BaCa4Te2Se3 (Cm)

This crystal was derived from BaCa4Te5 (C2/m) by replacing 60% of the Te by Se in an ordered pattern.

How was it computed?
Our DFT code relaxed the cell in HSE06, with our DFT code's soft PAW datasets, plane waves to 420 eV, Gaussian smearing of 0.02 eV. That geometry also served for r2SCAN+SOC (our DFT code). A copy was also relaxed with r2SCAN (our DFT code).

Computing times, on virtual CPUs of a shared AMD EPYC server
Method | k-points | One run
HSE06 (our DFT code) | 6×6×6 | 1.8 min on 12 CPUs
r2SCAN (our DFT code) | 6×6×6 | 3.4 min on 2 CPUs
r2SCAN+SOC (our DFT code) | 6×6×6 | 3.9 min on 6 CPUs
One run is the wall time to compute the 10-atom cell from scratch, at fixed geometry with those k-points, plus any analysis of its bands, orbitals and charges, which differs between methods.

Where are the atoms?
{"space_group": "Cm (No. 8)", "abc_angstrom": [14.679, 4.408, 10.924], "angles": [90, 119.33, 90], "sites": [["Ca", "2a", 0.7991, 0, 0.2225], ["Ca", "2a", 0.1907, 0, 0.7894], ["Ca", "2a", 0.5962, 0, 0.3999], ["Ca", "2a", 0.4078, 0, 0.5935], ["Se", "2a", 0.9999, 0, 0.4981], ["Te", "2a", 0.7957, 0, 0.6867], ["Se", "2a", 0.2062, 0, 0.316], ["Se", "2a", 0.6053, 0, 0.8837], ["Te", "2a", 0.388, 0, 0.1083], ["Ba", "2a", 0.0111, 0, 0.0019]]}

What does the calculation predict?
Property | Method and value
Band gap (eV) | HSE06 gives 2.45, r2SCAN gives 2.05, r2SCAN+SOC gives 1.88
Formation energy (eV/atom) | HSE06 gives −2.040, r2SCAN gives −2.133
Volume per atom (Å³) | HSE06 gives 30.81, r2SCAN gives 30.83
Harmonic-mean hole mass (m_e) | r2SCAN gives 0.45

In HSE06 the gap is indirect. AK13 in the program VASP disagrees on the band gap, giving 3.10 eV.

What is known of its stability?
At 0 K, PBEsol in our DFT code finds no imaginary vibration at the zone centre. Its HSE06 energy of mixing from BaCa4Te5 and BaCa4Se5 in the C2/m structure is +22 meV/atom.